Relaxed structures: Pd3Pt3Ge8

In Pd3Pt3Ge8, every Ge atom was replaced by Al or Si. Each began in the structure of Pd3Pt3Ge8, and the atoms and the lattice relaxed within its symmetry.

Pd3Pt3Ge8 (P2/m), relaxed in r2SCAN (VASP):
{"group": "P2/m", "cell": {"a": 6.91, "b": 3.947, "c": 9.293, "beta": 104.37}, "sites": [["Ge", "2m", 0.1231, 0, 0.8586], ["Ge", "2m", 0.3043, 0, 0.409], ["Ge", "2n", 0.193, 0.5, 0.5877], ["Ge", "2n", 0.3795, 0.5, 0.1404], ["Pd", "1b", 0, 0.5, 0], ["Pd", "2n", 0.0989, 0.5, 0.2984], ["Pt", "1d", 0.5, 0, 0], ["Pt", "2m", 0.3977, 0, 0.6977]]}

Pd3Pt3Ge8 (P2/m), relaxed in PBEsol (VASP):
{"group": "P2/m", "cell": {"a": 6.881, "b": 3.94, "c": 9.231, "beta": 104.44}, "sites": [["Ge", "2m", 0.1212, 0, 0.8585], ["Ge", "2m", 0.3031, 0, 0.4075], ["Ge", "2n", 0.1934, 0.5, 0.5888], ["Ge", "2n", 0.3792, 0.5, 0.1407], ["Pd", "1b", 0, 0.5, 0], ["Pd", "2n", 0.0986, 0.5, 0.2978], ["Pt", "1d", 0.5, 0, 0], ["Pt", "2m", 0.3979, 0, 0.6982]]}

Pd3Pt3Al8 (P2/m), relaxed in PBEsol (VASP):
{"group": "P2/m", "cell": {"a": 5.767, "b": 4.085, "c": 9.829, "beta": 104.84}, "sites": [["Al", "2m", 0.0707, 0, 0.8393], ["Al", "2m", 0.2616, 0, 0.4424], ["Al", "2n", 0.1976, 0.5, 0.6162], ["Al", "2n", 0.4309, 0.5, 0.1289], ["Pd", "1b", 0, 0.5, 0], ["Pd", "2n", 0.1711, 0.5, 0.2968], ["Pt", "1d", 0.5, 0, 0], ["Pt", "2m", 0.4409, 0, 0.7056]]}

Pd3Pt3Si8 (P2/m), relaxed in PBEsol (VASP):
{"group": "P2/m", "cell": {"a": 6.64, "b": 3.807, "c": 8.97, "beta": 104.34}, "sites": [["Pd", "1b", 0, 0.5, 0], ["Pd", "2n", 0.0996, 0.5, 0.3015], ["Pt", "1d", 0.5, 0, 0], ["Pt", "2m", 0.3958, 0, 0.6936], ["Si", "2m", 0.1207, 0, 0.8567], ["Si", "2m", 0.3043, 0, 0.4117], ["Si", "2n", 0.1915, 0.5, 0.5826], ["Si", "2n", 0.3804, 0.5, 0.1424]]}

Pd3Pt3Si8 (P2/m), held on the lattice of Pd3Pt3Ge8, relaxed in r2SCAN (VASP):
{"group": "P2/m", "cell": {"a": 6.912, "b": 3.945, "c": 9.295, "beta": 104.35}, "sites": [["Pd", "1b", 0, 0.5, 0], ["Pd", "2n", 0.1315, 0.5, 0.3039], ["Pt", "1d", 0.5, 0, 0], ["Pt", "2m", 0.3621, 0, 0.6892], ["Si", "2m", 0.1244, 0, 0.8612], ["Si", "2m", 0.3248, 0, 0.4139], ["Si", "2n", 0.1755, 0.5, 0.5799], ["Si", "2n", 0.3799, 0.5, 0.1306]]}

Pd3Pt3Si8 (P2/m), held on the lattice of Pd3Pt3Ge8, relaxed in PBEsol (VASP):
{"group": "P2/m", "cell": {"a": 6.881, "b": 3.94, "c": 9.231, "beta": 104.44}, "sites": [["Pd", "1b", 0, 0.5, 0], ["Pd", "2n", 0.1021, 0.5, 0.3042], ["Pt", "1d", 0.5, 0, 0], ["Pt", "2m", 0.3928, 0, 0.6913], ["Si", "2m", 0.124, 0, 0.8579], ["Si", "2m", 0.3068, 0, 0.4109], ["Si", "2n", 0.1922, 0.5, 0.5853], ["Si", "2n", 0.3813, 0.5, 0.1383]]}
